Relaxed structures: ScHfGe4

Films of ScHfGe4 with (010) faces were cut to different thicknesses. Each has the bulk's composition, and bare surfaces. Indices refer to the conventional cell of the ordered crystal (Amm2). The in-plane lattice was held at the bulk's, and all atoms relaxed.

The (010) surface of ScHfGe4 (Amm2), 3.8 Å film, relaxed in r2SCAN:
12
Lattice="15.1495 0 0 0 3.7545 0 0 0 14.8995" pbc="T T F"
Ge 12.886 0 4.751
Ge 14.405 1.877 5.122
Hf 11.792 1.877 6.356
Ge 9.154 1.877 6.505
Sc 0.011 0 6.885
Ge 2.767 0 7.112
Ge 10.341 0 7.788
Sc 7.586 0 8.014
Ge 1.579 1.877 8.395
Hf 4.217 1.877 8.543
Ge 6.831 1.877 9.778
Ge 5.311 0 10.149

The (010) surface of ScHfGe4 (Amm2), 3.8 Å film, relaxed in PBEsol:
12
Lattice="14.7457 0 0 0 3.7554 0 0 0 14.8995" pbc="T T F"
Ge 12.731 0 5.007
Ge 14.296 1.878 5.49
Ge 8.875 1.878 6.249
Hf 11.541 1.878 6.467
Ge 2.502 0 7.271
Sc 14.456 0 7.411
Sc 7.083 0 7.488
Ge 9.875 0 7.628
Hf 4.168 1.878 8.432
Ge 1.502 1.878 8.65
Ge 6.923 1.878 9.409
Ge 5.358 0 9.893

The (010) surface of ScHfGe4 (Amm2), 5.7 Å film, relaxed in r2SCAN (doubtful: the cells may differ in a second way, such as a distortion that only some of them made, so their differences needn't come from the stated change):
18
Lattice="15.1495 0 0 0 3.7545 0 0 0 16.7991" pbc="T T F"
Ge 12.539 0 6.332
Sc 7.463 0 6.419
Ge 2.52 0 6.487
Ge 9.63 1.877 6.536
Hf 4.572 1.877 6.58
Ge 14.103 1.877 6.643
Sc 0.172 0 8.4
Ge 5.146 0 8.4
Ge 9.655 0 8.4
Ge 2.398 1.877 8.4
Ge 7.053 1.877 8.4
Hf 11.816 1.877 8.4
Hf 4.572 1.877 10.219
Ge 14.103 1.877 10.156
Ge 2.52 0 10.312
Ge 9.63 1.877 10.263
Sc 7.463 0 10.38
Ge 12.539 0 10.467

The (010) surface of ScHfGe4 (Amm2), 5.7 Å film, relaxed in PBEsol (doubtful: the cells may differ in a second way, such as a distortion that only some of them made, so their differences needn't come from the stated change):
18
Lattice="14.7457 0 0 0 3.7554 0 0 0 16.7991" pbc="T T F"
Ge 12.147 0 6.328
Sc 7.273 0 6.436
Ge 2.383 0 6.486
Ge 9.461 1.878 6.522
Hf 4.439 1.878 6.582
Ge 13.798 1.878 6.557
Sc 0.067 0 8.4
Ge 4.963 0 8.4
Ge 9.437 0 8.4
Ge 2.263 1.878 8.4
Ge 6.879 1.878 8.4
Hf 11.606 1.878 8.4
Hf 4.439 1.878 10.218
Ge 13.798 1.878 10.242
Ge 2.383 0 10.313
Ge 9.461 1.878 10.277
Sc 7.273 0 10.363
Ge 12.147 0 10.472

The (010) surface of ScHfGe4 (Amm2), 7.6 Å film, relaxed in r2SCAN:
24
Lattice="15.1495 0 0 0 3.7545 0 0 0 18.6986" pbc="T T F"
Ge 14.221 1.877 6.109
Ge 12.685 0 6.241
Ge 2.552 0 6.508
Ge 9.538 1.877 6.593
Sc 7.382 0 6.705
Hf 4.583 1.877 6.823
Sc 0.053 0 8.072
Hf 11.868 1.877 8.153
Ge 2.291 1.877 8.272
Ge 9.656 0 8.355
Ge 5.141 0 8.717
Ge 6.908 1.877 8.694
Ge 12.716 0 9.982
Ge 14.483 1.877 10.004
Ge 2.082 0 10.343
Ge 9.866 1.877 10.427
Hf 4.294 1.877 10.546
Sc 7.627 0 10.627
Hf 12.158 1.877 11.876
Sc 14.957 0 11.994
Ge 1.963 1.877 12.105
Ge 10.127 0 12.19
Ge 5.11 0 12.457
Ge 6.646 1.877 12.59

The (010) surface of ScHfGe4 (Amm2), 7.6 Å film, relaxed in PBEsol:
24
Lattice="14.7457 0 0 0 3.7554 0 0 0 18.6986" pbc="T T F"
Ge 12.051 0 6.223
Ge 13.698 1.878 6.285
Ge 2.416 0 6.475
Sc 7.294 0 6.61
Ge 9.469 1.878 6.556
Hf 4.457 1.878 6.69
Sc 14.691 0 8.137
Ge 2.176 1.878 8.251
Ge 9.511 0 8.379
Hf 11.67 1.878 8.374
Ge 5.025 0 8.515
Ge 6.851 1.878 8.547
Ge 12.398 0 10.184
Ge 14.224 1.878 10.151
Ge 2.139 0 10.32
Hf 4.298 1.878 10.325
Ge 9.548 1.878 10.447
Sc 7.319 0 10.562
Hf 11.83 1.878 12.009
Sc 14.667 0 12.089
Ge 2.096 1.878 12.143
Ge 9.788 0 12.224
Ge 6.325 1.878 12.413
Ge 4.678 0 12.476
